Relaxed structures: W2Cr

Films of W2Cr with (001) faces were cut to different thicknesses. Each has the bulk's composition, and bare surfaces. Indices refer to the conventional cell of the ordered crystal (Cmcm). On the cubic axes of the simpler crystal in which Cr and W aren't told apart, (001) is of the type {110}. The in-plane lattice was held at the bulk's, and all atoms relaxed.

W2Cr (Cmcm), relaxed in PBEsol (GPAW):
{"group": "Cmcm", "cell": {"a": 3.062, "b": 12.899, "c": 4.34}, "sites": [["Cr", "4c", 0, 0.4183, 0.75], ["W", "4c", 0, 0.0788, 0.75], ["W", "4c", 0, 0.2484, 0.25]]}

The (001) surface of W2Cr (Cmcm), 4.3 Å film, relaxed in r2SCAN (VASP):
6
Lattice="6.6644 0.0006 0 -0.7109 2.9945 0 0 0 15.1707" pbc="T T F"
W 4.951 2.757 6.543
W 3.095 0.735 6.55
Cr 0.706 1.749 6.709
Cr 5.248 1.246 8.462
W 1.003 0.238 8.628
W 2.859 2.26 8.62

The (001) surface of W2Cr (Cmcm), 4.3 Å film, relaxed in PBEsol (GPAW):
6
Lattice="6.6285 0.0003 0 -0.7072 2.9789 0 0 0 15.1707" pbc="T T F"
W 4.921 2.742 6.544
W 3.081 0.731 6.552
Cr 0.704 1.741 6.716
Cr 5.217 1.239 8.454
W 1 0.238 8.627
W 2.84 2.248 8.619

The (001) surface of W2Cr (Cmcm), 6.5 Å film, relaxed in r2SCAN (VASP):
9
Lattice="6.6644 0.0006 0 -0.7109 2.9945 0 0 0 17.3414" pbc="T T F"
W 3.128 0.743 6.505
W 4.962 2.76 6.556
Cr 0.668 1.74 6.652
W 1.005 0.239 8.671
Cr 5.259 1.249 8.671
W 2.848 2.258 8.671
Cr 0.668 1.74 10.689
W 3.128 0.743 10.837
W 4.962 2.76 10.785

The (001) surface of W2Cr (Cmcm), 6.5 Å film, relaxed in PBEsol (GPAW):
9
Lattice="6.6285 0.0003 0 -0.7072 2.9789 0 0 0 17.3414" pbc="T T F"
W 3.11 0.738 6.515
W 4.932 2.744 6.563
Cr 0.668 1.732 6.664
W 1.003 0.238 8.671
Cr 5.231 1.242 8.671
W 2.832 2.246 8.671
Cr 0.668 1.732 10.678
W 3.11 0.738 10.827
W 4.932 2.744 10.778

The (001) surface of W2Cr (Cmcm), 8.7 Å film, relaxed in r2SCAN (VASP):
12
Lattice="6.6644 0.0006 0 -0.7109 2.9945 0 0 0 19.5121" pbc="T T F"
W 3.121 0.741 6.484
W 4.948 2.756 6.559
Cr 0.674 1.742 6.659
W 2.832 2.254 8.646
W 1.002 0.238 8.667
Cr 5.262 1.249 8.656
W 4.951 2.757 10.845
W 3.122 0.741 10.866
Cr 0.692 1.746 10.856
Cr 5.279 1.253 12.853
W 1.006 0.239 12.953
W 2.832 2.254 13.028

The (001) surface of W2Cr (Cmcm), 8.7 Å film, relaxed in PBEsol (GPAW):
12
Lattice="6.6285 0.0003 0 -0.7072 2.9789 0 0 0 19.5121" pbc="T T F"
W 3.106 0.737 6.502
W 4.92 2.741 6.57
Cr 0.67 1.733 6.678
W 0.999 0.237 8.678
Cr 5.234 1.243 8.665
W 2.815 2.242 8.654
Cr 0.688 1.737 10.847
W 4.922 2.742 10.835
W 3.106 0.738 10.859
Cr 5.251 1.247 12.834
W 1.002 0.238 12.943
W 2.815 2.242 13.01

The (001) surface of W2Cr (Cmcm), 10.9 Å film, relaxed in r2SCAN (VASP):
15
Lattice="6.6644 0.0006 0 -0.7109 2.9945 0 0 0 21.6828" pbc="T T F"
W 3.131 0.743 6.49
W 4.954 2.758 6.559
Cr 0.672 1.741 6.669
W 2.838 2.255 8.638
W 1.001 0.238 8.669
Cr 5.266 1.25 8.659
W 3.135 0.744 10.841
Cr 0.675 1.742 10.841
W 4.956 2.758 10.841
W 1.001 0.238 13.013
Cr 5.266 1.25 13.024
W 2.838 2.255 13.045
Cr 0.672 1.741 15.014
W 4.954 2.758 15.124
W 3.131 0.743 15.192

The (001) surface of W2Cr (Cmcm), 10.9 Å film, relaxed in PBEsol (GPAW):
15
Lattice="6.6285 0.0003 0 -0.7072 2.9789 0 0 0 21.6828" pbc="T T F"
W 3.108 0.738 6.505
W 4.926 2.743 6.574
Cr 0.673 1.733 6.688
W 2.821 2.243 8.648
W 1 0.237 8.683
Cr 5.237 1.243 8.666
W 3.121 0.741 10.841
Cr 0.673 1.733 10.841
W 4.926 2.743 10.841
W 1 0.237 13
Cr 5.237 1.243 13.017
W 2.821 2.243 13.035
Cr 0.673 1.733 14.995
W 4.926 2.743 15.109
W 3.108 0.738 15.178
